Relaxed structures: LaIr

In LaIr, every Ir atom was replaced by Cu, Ru or Pt. Each began in the structure of LaIr, and the atoms and the lattice relaxed within its symmetry.

LaIr (P63/mmc), relaxed in rSCAN (VASP):
{"group": "P6_3/mmc", "cell": {"a": 4.473, "c": 5.796}, "sites": [["Ir", "2a", 0, 0, 0], ["La", "2c", "1/3", "2/3", 0.25]]}

LaIr (P63/mmc), relaxed in MS-PBEl (VASP):
{"group": "P6_3/mmc", "cell": {"a": 4.492, "c": 5.661}, "sites": [["Ir", "2a", 0, 0, 0], ["La", "2c", "1/3", "2/3", 0.25]]}

LaIr (P63/mmc), relaxed in HSEsol (our DFT code):
{"group": "P6_3/mmc", "cell": {"a": 4.424, "c": 5.725}, "sites": [["Ir", "2a", 0, 0, 0], ["La", "2c", "1/3", "2/3", 0.25]]}

LaCu (P63/mmc), unstable to distortion according to a learned potential, relaxed in r2SCAN (our DFT code):
{"group": "P6_3/mmc", "cell": {"a": 4.986, "c": 4.694}, "sites": [["Cu", "2a", 0, 0, 0], ["La", "2c", "1/3", "2/3", 0.25]]}

LaCu (P63/mmc), unstable to distortion according to a learned potential, relaxed in PBEsol (our DFT code):
{"group": "P6_3/mmc", "cell": {"a": 4.868, "c": 4.707}, "sites": [["Cu", "2a", 0, 0, 0], ["La", "2c", "1/3", "2/3", 0.25]]}

LaCu (P63/mmc), unstable to distortion according to a learned potential, relaxed in rSCAN (VASP):
{"group": "P6_3/mmc", "cell": {"a": 4.978, "c": 4.703}, "sites": [["Cu", "2a", 0, 0, 0], ["La", "2c", "1/3", "2/3", 0.25]]}

LaCu (P63/mmc), unstable to distortion according to a learned potential, relaxed in MS-PBEl (VASP):
{"group": "P6_3/mmc", "cell": {"a": 4.963, "c": 4.707}, "sites": [["Cu", "2a", 0, 0, 0], ["La", "2c", "1/3", "2/3", 0.25]]}

LaCu (P63/mmc), unstable to distortion according to a learned potential, relaxed in HSEsol (our DFT code):
{"group": "P6_3/mmc", "cell": {"a": 4.972, "c": 4.67}, "sites": [["Cu", "2a", 0, 0, 0], ["La", "2c", "1/3", "2/3", 0.25]]}

LaCu (P63/mmc), unstable to distortion according to a learned potential, relaxed in HSE06 (our DFT code):
{"group": "P6_3/mmc", "cell": {"a": 5.041, "c": 4.739}, "sites": [["Cu", "2a", 0, 0, 0], ["La", "2c", "1/3", "2/3", 0.25]]}

LaRu (P63/mmc), relaxed in rSCAN (VASP):
{"group": "P6_3/mmc", "cell": {"a": 4.937, "c": 4.821}, "sites": [["La", "2c", "1/3", "2/3", 0.25], ["Ru", "2a", 0, 0, 0]]}

LaRu (P63/mmc), relaxed in MS-PBEl (VASP):
{"group": "P6_3/mmc", "cell": {"a": 4.927, "c": 4.832}, "sites": [["La", "2c", "1/3", "2/3", 0.25], ["Ru", "2a", 0, 0, 0]]}

LaRu (P63/mmc), relaxed in HSEsol (our DFT code):
{"group": "P6_3/mmc", "cell": {"a": 4.898, "c": 4.746}, "sites": [["La", "2c", "1/3", "2/3", 0.25], ["Ru", "2a", 0, 0, 0]]}

LaRu (P63/mmc), relaxed in HSE06 (our DFT code):
{"group": "P6_3/mmc", "cell": {"a": 4.948, "c": 4.783}, "sites": [["La", "2c", "1/3", "2/3", 0.25], ["Ru", "2a", 0, 0, 0]]}

LaPt (P63/mmc), relaxed in rSCAN (VASP):
{"group": "P6_3/mmc", "cell": {"a": 4.624, "c": 5.748}, "sites": [["La", "2c", "1/3", "2/3", 0.25], ["Pt", "2a", 0, 0, 0]]}

LaPt (P63/mmc), relaxed in MS-PBEl (VASP):
{"group": "P6_3/mmc", "cell": {"a": 4.631, "c": 5.636}, "sites": [["La", "2c", "1/3", "2/3", 0.25], ["Pt", "2a", 0, 0, 0]]}

LaPt (P63/mmc), relaxed in HSEsol (our DFT code):
{"group": "P6_3/mmc", "cell": {"a": 4.596, "c": 5.649}, "sites": [["La", "2c", "1/3", "2/3", 0.25], ["Pt", "2a", 0, 0, 0]]}

LaCu (P63/mmc), held on the lattice of LaIr, relaxed in r2SCAN (our DFT code):
{"group": "P6_3/mmc", "cell": {"a": 4.478, "c": 5.779}, "sites": [["Cu", "2a", 0, 0, 0], ["La", "2c", "1/3", "2/3", 0.25]]}

LaCu (P63/mmc), held on the lattice of LaIr, relaxed in PBEsol (our DFT code):
{"group": "P6_3/mmc", "cell": {"a": 4.435, "c": 5.698}, "sites": [["Cu", "2a", 0, 0, 0], ["La", "2c", "1/3", "2/3", 0.25]]}

LaCu (P63/mmc), held on the lattice of LaIr, relaxed in rSCAN (VASP):
{"group": "P6_3/mmc", "cell": {"a": 4.473, "c": 5.796}, "sites": [["Cu", "2a", 0, 0, 0], ["La", "2c", "1/3", "2/3", 0.25]]}

LaCu (P63/mmc), held on the lattice of LaIr, relaxed in MS-PBEl (VASP):
{"group": "P6_3/mmc", "cell": {"a": 4.492, "c": 5.661}, "sites": [["Cu", "2a", 0, 0, 0], ["La", "2c", "1/3", "2/3", 0.25]]}

LaCu (P63/mmc), held on the lattice of LaIr, relaxed in HSEsol (our DFT code):
{"group": "P6_3/mmc", "cell": {"a": 4.424, "c": 5.725}, "sites": [["Cu", "2a", 0, 0, 0], ["La", "2c", "1/3", "2/3", 0.25]]}

LaCu (P63/mmc), held on the lattice of LaIr, relaxed in HSE06 (our DFT code):
{"group": "P6_3/mmc", "cell": {"a": 4.464, "c": 5.782}, "sites": [["Cu", "2a", 0, 0, 0], ["La", "2c", "1/3", "2/3", 0.25]]}
